Relaxed structures: Nb3V5

Films of Nb3V5 were cut with (010) or (100) faces. Each has the bulk's composition, and bare surfaces. The in-plane lattice was held at the bulk's, and all atoms relaxed.

Nb3V5 (Cmmm), relaxed in PBEsol:
{"group": "Cmmm", "cell": {"a": 3.124, "b": 4.431, "c": 16.987}, "sites": [["Nb", "2a", 0, 0, 0], ["Nb", "4l", 0, 0.5, 0.1455], ["V", "2d", 0, 0, 0.5], ["V", "4k", 0, 0, 0.2757], ["V", "4l", 0, 0.5, 0.3869]]}

Nb3V5 (Cmmm), relaxed in r2SCAN+D3(BJ)-ATM:
{"group": "Cmmm", "cell": {"a": 3.153, "b": 4.455, "c": 17.016}, "sites": [["Nb", "2a", 0, 0, 0], ["Nb", "4l", 0, 0.5, 0.1465], ["V", "2d", 0, 0, 0.5], ["V", "4k", 0, 0, 0.2764], ["V", "4l", 0, 0.5, 0.3874]]}

The (010) surface of Nb3V5 (Cmmm), 11.1 Å film, relaxed in r2SCAN:
40
Lattice="17.0632 0 0 0 3.1655 0 0 0 21.8455" pbc="T T F"
Nb 2.49 0 6.395
Nb 14.573 0 6.395
Nb 0 1.583 6.406
V 6.594 0 6.648
V 10.469 0 6.648
V 4.631 1.583 6.668
V 8.532 1.583 6.652
V 12.432 1.583 6.668
Nb 0 0 8.599
Nb 2.398 1.583 8.632
Nb 14.665 1.583 8.632
V 4.617 0 8.711
V 8.532 0 8.723
V 12.446 0 8.711
V 6.576 1.583 8.714
V 10.487 1.583 8.714
Nb 2.433 0 10.923
V 6.575 0 10.923
V 10.488 0 10.923
Nb 14.63 0 10.923
Nb 0 1.583 10.923
V 4.658 1.583 10.923
V 8.532 1.583 10.923
V 12.406 1.583 10.923
V 4.617 0 13.135
V 8.532 0 13.122
V 12.446 0 13.135
V 6.576 1.583 13.131
V 10.487 1.583 13.131
Nb 0 0 13.247
Nb 2.398 1.583 13.213
Nb 14.665 1.583 13.213
V 6.594 0 15.198
V 10.469 0 15.198
V 4.631 1.583 15.177
V 8.532 1.583 15.193
V 12.432 1.583 15.177
Nb 0 1.583 15.44
Nb 2.49 0 15.45
Nb 14.573 0 15.45

The (010) surface of Nb3V5 (Cmmm), 11.1 Å film, relaxed in PBEsol:
40
Lattice="16.9858 0 0 0 3.1244 0 0 0 21.8455" pbc="T T F"
Nb 2.453 0 6.415
Nb 14.533 0 6.415
Nb 0 1.562 6.397
V 6.557 0 6.719
V 10.429 0 6.719
V 4.6 1.562 6.693
V 8.493 1.562 6.731
V 12.386 1.562 6.693
Nb 0 0 8.599
Nb 2.359 1.562 8.639
Nb 14.627 1.562 8.639
V 4.554 0 8.72
V 12.431 0 8.72
V 8.493 0 8.781
V 6.518 1.562 8.764
V 10.468 1.562 8.764
Nb 2.383 0 10.923
V 6.498 0 10.923
V 10.488 0 10.923
Nb 14.603 0 10.923
Nb 0 1.562 10.923
V 4.577 1.562 10.923
V 8.493 1.562 10.923
V 12.409 1.562 10.923
V 4.554 0 13.125
V 8.493 0 13.064
V 12.431 0 13.125
V 6.518 1.562 13.082
V 10.468 1.562 13.082
Nb 0 0 13.246
Nb 2.359 1.562 13.206
Nb 14.627 1.562 13.206
V 6.557 0 15.126
V 10.429 0 15.126
V 8.493 1.562 15.114
V 4.6 1.562 15.152
V 12.386 1.562 15.152
Nb 2.453 0 15.431
Nb 14.533 0 15.431
Nb 0 1.562 15.448

The (100) surface of Nb3V5 (Cmmm), 7.8 Å film, relaxed in r2SCAN:
40
Lattice="17.0632 0 0 0 4.4694 0 0 0 19.2464" pbc="T T F"
Nb 2.548 0 6.51
Nb 14.515 0 6.51
Nb 0 2.235 6.496
V 6.645 0 6.717
V 10.418 0 6.717
V 8.532 2.235 6.682
V 4.768 2.235 6.8
V 12.296 2.235 6.8
Nb 0 0 7.914
Nb 2.404 2.235 7.945
Nb 14.659 2.235 7.945
V 4.613 0 8.067
V 8.532 0 8.109
V 12.451 0 8.067
V 6.607 2.235 8.117
V 10.456 2.235 8.117
Nb 2.393 0 9.623
V 6.577 0 9.623
V 10.486 0 9.623
Nb 14.67 0 9.623
Nb 0 2.235 9.623
V 4.614 2.235 9.623
V 8.532 2.235 9.623
V 12.449 2.235 9.623
V 8.532 0 11.137
V 6.607 2.235 11.129
V 10.456 2.235 11.129
V 4.613 0 11.18
V 12.451 0 11.18
Nb 0 0 11.333
Nb 2.404 2.235 11.301
Nb 14.659 2.235 11.301
V 4.768 2.235 12.446
V 12.296 2.235 12.446
V 6.645 0 12.53
V 10.418 0 12.53
V 8.532 2.235 12.564
Nb 2.548 0 12.736
Nb 14.515 0 12.736
Nb 0 2.235 12.75

The (100) surface of Nb3V5 (Cmmm), 7.8 Å film, relaxed in PBEsol:
40
Lattice="16.9858 0 0 0 4.4313 0 0 0 19.2464" pbc="T T F"
Nb 2.503 0 6.53
Nb 14.482 0 6.53
Nb 0 2.216 6.511
V 8.493 2.216 6.741
V 6.578 0 6.768
V 10.408 0 6.768
V 4.694 2.216 6.823
V 12.292 2.216 6.823
Nb 0 0 7.93
Nb 2.376 2.216 7.962
Nb 14.61 2.216 7.962
V 4.568 0 8.081
V 8.493 0 8.12
V 12.418 0 8.081
V 6.555 2.216 8.131
V 10.431 2.216 8.131
Nb 2.364 0 9.623
V 6.539 0 9.623
V 10.446 0 9.623
Nb 14.622 0 9.623
Nb 0 2.216 9.623
V 4.574 2.216 9.623
V 8.493 2.216 9.623
V 12.412 2.216 9.623
V 8.493 0 11.127
V 6.555 2.216 11.116
V 10.431 2.216 11.116
V 4.568 0 11.165
V 12.418 0 11.165
Nb 0 0 11.317
Nb 2.376 2.216 11.284
Nb 14.61 2.216 11.284
V 4.694 2.216 12.423
V 12.292 2.216 12.423
V 6.578 0 12.479
V 10.408 0 12.479
V 8.493 2.216 12.506
Nb 2.503 0 12.716
Nb 14.482 0 12.716
Nb 0 2.216 12.736

The (100) surface of Nb3V5 (Cmmm), 7.8 Å film, relaxed in r2SCAN+D3(BJ)-ATM:
40
Lattice="17.0164 0 0 0 4.4549 0 0 0 19.2464" pbc="T T F"
Nb 2.546 0 6.514
Nb 14.47 0 6.514
Nb 0 2.227 6.498
V 6.631 0 6.718
V 10.385 0 6.718
V 8.508 2.227 6.682
V 4.761 2.227 6.803
V 12.256 2.227 6.803
Nb 0 0 7.918
Nb 2.399 2.227 7.95
Nb 14.618 2.227 7.95
V 4.602 0 8.073
V 8.508 0 8.113
V 12.414 0 8.073
V 6.591 2.227 8.123
V 10.425 2.227 8.123
Nb 2.386 0 9.623
V 6.561 0 9.623
V 10.455 0 9.623
Nb 14.631 0 9.623
Nb 0 2.227 9.623
V 4.601 2.227 9.623
V 8.508 2.227 9.623
V 12.415 2.227 9.623
V 8.508 0 11.133
V 6.591 2.227 11.124
V 10.425 2.227 11.124
V 4.602 0 11.174
V 12.414 0 11.174
Nb 0 0 11.328
Nb 2.399 2.227 11.296
Nb 14.618 2.227 11.296
V 4.761 2.227 12.443
V 12.256 2.227 12.443
V 6.631 0 12.528
V 10.385 0 12.528
V 8.508 2.227 12.565
Nb 2.546 0 12.733
Nb 14.47 0 12.733
Nb 0 2.227 12.748
